Relaxed structures: Ge3Si3N8

In Ge3Si3N8, one N atom in 16 (site 3 of 8) was replaced by C, O or S. All runs used one cell of 28 atoms, in which the atoms and the lattice relaxed.

C substituting for N (site 3 of 8) in Ge3Si3N8 (Pm), 1 in 16, spin-polarized, relaxed in PBEsol (Quantum ESPRESSO):
28
Lattice="0 -6.0276 0 7.904 0 0.0028 3.9543 3.0138 6.7896" pbc="T T T"
N 5.378 -3.014 0.27
N 5.355 0 0.283
Si 5.346 -4.518 1.191
Si 5.346 -1.509 1.191
Ge 2.312 -4.519 1.573
Ge 2.312 -1.509 1.573
N 1.414 -3.014 2.071
N 1.427 0 2.069
N 6.764 -4.526 2.19
N 6.764 -1.501 2.19
N 4.005 -4.489 2.285
N 4.005 -1.538 2.285
Ge 7.615 -3.014 2.751
Ge 7.63 0 2.758
Si 4.209 -1.547 4.018
Si 4.209 1.547 4.018
N 5.025 -3.014 4.539
C 5.052 0 4.523
N 7.837 -3.014 4.565
N 7.907 0 4.566
N 10.516 -1.526 4.742
N 10.516 1.526 4.742
Ge 9.556 -3.014 5.23
Ge 9.622 0 5.22
Si 6.435 -3.014 5.592
Si 6.53 0 5.61
N 6.465 -1.514 6.525
N 6.465 1.514 6.525

O substituting for N (site 3 of 8) in Ge3Si3N8 (Pm), 1 in 16, relaxed in PBEsol (Quantum ESPRESSO):
28
Lattice="0 -6.0323 0 7.9155 0 -0.0258 3.9352 3.0162 6.7697" pbc="T T T"
N 5.33 -3.016 0.257
N 5.331 0 0.265
Si 5.346 -4.525 1.175
Si 5.346 -1.507 1.175
Ge 2.315 -4.519 1.563
Ge 2.315 -1.514 1.563
N 6.781 -4.527 2.135
N 1.432 -3.016 2.097
N 6.781 -1.506 2.135
N 1.436 0 2.068
N 4.02 -4.528 2.293
N 4.02 -1.504 2.293
Ge 7.625 -3.016 2.715
Ge 7.64 0 2.691
Si 4.2 -1.568 4.009
Si 4.2 1.568 4.009
N 5.037 -3.016 4.512
N 7.84 -3.016 4.532
O 5.045 0 4.518
N 7.86 0 4.514
N 10.553 -1.512 4.732
N 10.553 1.512 4.732
Ge 9.572 -3.016 5.19
Ge 9.598 0 5.184
Si 6.444 -3.016 5.554
Si 6.505 0 5.574
N 6.393 -1.499 6.466
N 6.393 1.499 6.466

S substituting for N (site 3 of 8) in Ge3Si3N8 (Pm), 1 in 16, relaxed in PBEsol (Quantum ESPRESSO):
28
Lattice="0 -6.1552 0 8.0686 0 -0.0269 4.0119 3.0776 6.7097" pbc="T T T"
N 5.341 -3.078 0.238
N 5.433 0 0.262
Si 5.42 -4.622 1.157
Si 5.42 -1.533 1.157
Ge 2.353 -4.624 1.565
Ge 2.353 -1.531 1.565
N 1.424 -3.078 1.938
N 1.423 0 1.948
N 6.893 -4.616 2.084
N 6.893 -1.539 2.084
N 4.082 -4.607 2.276
N 4.082 -1.548 2.276
Ge 7.77 -3.078 2.593
Ge 7.774 0 2.616
Si 4.164 -1.741 3.979
Si 4.164 1.741 3.979
N 7.96 -3.078 4.417
N 8.127 0 4.426
N 5.117 -3.078 4.568
N 10.629 -1.63 4.576
N 10.629 1.63 4.576
S 4.954 0 4.949
Ge 9.656 -3.078 5.117
Ge 9.875 0 5.085
Si 6.631 -3.078 5.511
Si 7.023 0 5.712
N 6.766 -1.581 6.452
N 6.766 1.581 6.452
